Relaxed structures: MoPt2Si3

One point defect at a time was put into MoPt2Si3: Pt-on-Si antisite (next to 4 Mo and 2 Pt); Pt vacancy (10-fold site). The perfect cell has 24 atoms. Its lattice was held, and the atoms relaxed.

A neutral Pt-on-Si antisite (next to 4 Mo and 2 Pt) in MoPt2Si3 (Pmc21), 24-atom cell, relaxed in r2SCAN:
24
Lattice="-3.4908 0 -5.4977 3.4908 0 -5.4977 0 -9.2002 0" pbc="T T T"
Si -0.029 -3.419 -9.174
Mo -0.158 -1.022 -8.402
Pt 0.043 -7.246 -8.147
Si 1.745 -2.498 -7.351
Si -1.745 -8.62 -7.267
Si -1.745 -2.606 -7.336
Pt 1.745 -9.089 -7.081
Si 0.018 -5.753 -6.301
Pt -0.025 -1.932 -5.606
Pt -1.745 -4.281 -5.524
Pt 1.745 -4.281 -5.521
Mo -3.376 -8.133 -5.39
Mo -0.115 -8.133 -5.39
Si 1.745 -0.457 -4.691
Si -1.745 -0.543 -4.468
Si 1.745 -6.713 -4.365
Si -1.745 -6.557 -4.403
Si 0.029 -3.419 -3.676
Mo 0.158 -1.022 -2.904
Pt 1.745 -4.92 -2.754
Pt -1.745 -4.829 -2.748
Pt -0.043 -7.246 -2.649
Si -0.018 -5.753 -0.803
Pt 0.025 -1.932 -0.109

A neutral Pt-on-Si antisite (next to 4 Mo and 2 Pt) in MoPt2Si3 (Pmc21), 24-atom cell, relaxed in PBEsol:
24
Lattice="-3.4885 0 -5.4667 3.4885 0 -5.4667 0 -9.1422 0" pbc="T T T"
Si -0.03 -3.411 -9.125
Mo -0.173 -1.019 -8.357
Pt -1.744 -4.922 -8.177
Pt 1.744 -4.819 -8.167
Pt 0.043 -7.213 -8.113
Si -1.744 -2.6 -7.292
Si 1.744 -2.472 -7.313
Si -1.744 -8.575 -7.22
Pt 1.744 -9.022 -7.074
Si 0.019 -5.703 -6.276
Pt -0.033 -1.905 -5.584
Pt -1.744 -4.233 -5.46
Pt 1.744 -4.227 -5.464
Mo -3.374 -8.084 -5.369
Mo -0.115 -8.084 -5.369
Si 1.744 -0.453 -4.676
Si 1.744 -6.676 -4.356
Si -1.744 -6.515 -4.383
Si -1.744 -0.524 -4.409
Si 0.03 -3.411 -3.659
Mo 0.173 -1.019 -2.89
Pt -0.043 -7.213 -2.647
Si -0.019 -5.703 -0.809
Pt 0.033 -1.905 -0.117

A neutral Pt vacancy (10-fold site) in MoPt2Si3 (Pmc21), 24-atom cell, relaxed in r2SCAN:
23
Lattice="-3.4908 0 -5.4977 3.4908 0 -5.4977 0 -9.2002 0" pbc="T T T"
Mo -0.002 -8.222 -10.99
Si 0.068 -3.497 -9.139
Mo 0.02 -0.984 -8.254
Pt 0.006 -7.221 -8.249
Pt -1.745 -4.856 -8.219
Si -1.745 -8.616 -7.297
Si 1.745 -8.579 -7.306
Si 1.745 -2.642 -7.27
Si -1.745 -2.561 -7.231
Si -0.013 -5.732 -6.379
Pt 1.745 -4.319 -5.581
Mo 0.002 -8.222 -5.493
Pt 0.007 -1.973 -5.5
Pt 3.484 -1.973 -5.5
Pt -1.745 -4.306 -5.337
Si -1.745 -0.586 -4.567
Si 1.745 -6.608 -4.494
Si 1.745 -0.599 -4.548
Si -1.745 -6.58 -4.439
Si -0.068 -3.497 -3.641
Pt -0.006 -7.221 -2.751
Mo -0.02 -0.984 -2.756
Si 0.013 -5.732 -0.881

A neutral Pt vacancy (10-fold site) in MoPt2Si3 (Pmc21), 24-atom cell, relaxed in PBEsol:
23
Lattice="-3.4885 0 -5.4667 3.4885 0 -5.4667 0 -9.1422 0" pbc="T T T"
Si 0.067 -3.488 -9.085
Pt 0.001 -7.184 -8.212
Pt -1.744 -4.846 -8.16
Mo 0.02 -0.978 -8.21
Si 1.744 -8.532 -7.26
Si -1.744 -8.572 -7.248
Si 1.744 -2.615 -7.229
Si -1.744 -2.54 -7.195
Si -0.012 -5.687 -6.348
Mo 0.001 -8.17 -5.464
Mo 3.487 -8.17 -5.464
Pt 1.744 -4.275 -5.532
Pt 0.008 -1.957 -5.477
Pt 3.481 -1.957 -5.477
Pt -1.744 -4.261 -5.304
Si 1.744 -6.571 -4.477
Si -1.744 -0.58 -4.538
Si 1.744 -0.589 -4.519
Si -1.744 -6.536 -4.404
Si -0.067 -3.488 -3.618
Pt -0.001 -7.184 -2.745
Mo -0.02 -0.978 -2.744
Si 0.012 -5.687 -0.881

A neutral Pt vacancy (10-fold site) in MoPt2Si3 (Pmc21), 24-atom cell, relaxed in r2SCAN+SOC:
23
Lattice="-3.4921 0 -5.4923 3.4921 0 -5.4923 0 -9.1897 0" pbc="T T T"
Mo -0.002 -8.213 -10.979
Si 0.067 -3.495 -9.13
Pt 0.003 -7.211 -8.241
Pt -1.746 -4.851 -8.21
Mo 0.02 -0.983 -8.246
Si -1.746 -8.603 -7.292
Si 1.746 -8.564 -7.302
Si 1.746 -2.639 -7.263
Si -1.746 -2.558 -7.223
Si -0.012 -5.723 -6.371
Pt 1.746 -4.312 -5.573
Mo 0.002 -8.213 -5.487
Pt 0.007 -1.974 -5.496
Pt 3.485 -1.974 -5.496
Pt -1.746 -4.3 -5.331
Si -1.746 -0.59 -4.566
Si 1.746 -6.6 -4.49
Si 1.746 -0.603 -4.547
Si -1.746 -6.57 -4.43
Si -0.067 -3.495 -3.637
Mo -0.02 -0.983 -2.754
Pt -0.003 -7.211 -2.749
Si 0.012 -5.723 -0.879
